Relaxed structures: Si3N4

A uniaxial stress strained Si3N4 along [111]. Positive strain is tensile. The atoms and the rest of the lattice relaxed, so that the only stress is the imposed one.

Si3N4 (I-43d), -2.4% uniaxial strain along [111], relaxed in PBE (VASP):
{"group": "R3c", "cell": {"a": 9.215, "c": 5.484}, "sites": [["N", "6a", 0, 0, 0.0629], ["N", "18b", 0.0205, 0.4798, 0.4788], ["Si", "18b", 0.0397, 0.207, 0.0836]]}

Si3N4 (I-43d), -1.2% uniaxial strain along [111], relaxed in PBE (VASP):
{"group": "R3c", "cell": {"a": 9.195, "c": 5.551}, "sites": [["N", "6a", 0, 0, 0.0628], ["N", "18b", 0.0207, 0.4794, 0.479], ["Si", "18b", 0.0407, 0.2077, 0.0834]]}

Si3N4 (I-43d), +1.2% uniaxial strain along [111], relaxed in PBE (VASP):
{"group": "R3c", "cell": {"a": 9.157, "c": 5.686}, "sites": [["N", "6a", 0, 0, 0.0627], ["N", "18b", 0.0212, 0.4787, 0.4792], ["Si", "18b", 0.0426, 0.209, 0.0833]]}

Si3N4 (I-43d), +2.4% uniaxial strain along [111], relaxed in PBE (VASP):
{"group": "R3c", "cell": {"a": 9.138, "c": 5.754}, "sites": [["N", "6a", 0, 0, 0.0627], ["N", "18b", 0.0215, 0.4783, 0.4792], ["Si", "18b", 0.0434, 0.2096, 0.0832]]}

Si3N4 (I-43d), +2.4% uniaxial strain along [111], other dimensions held, relaxed in PBE (VASP):
{"group": "R3c", "cell": {"a": 9.176, "c": 5.754}, "sites": [["N", "6a", 0, 0, 0.0634], ["N", "18b", 0.0216, 0.4781, 0.479], ["Si", "18b", 0.0431, 0.2094, 0.0832]]}
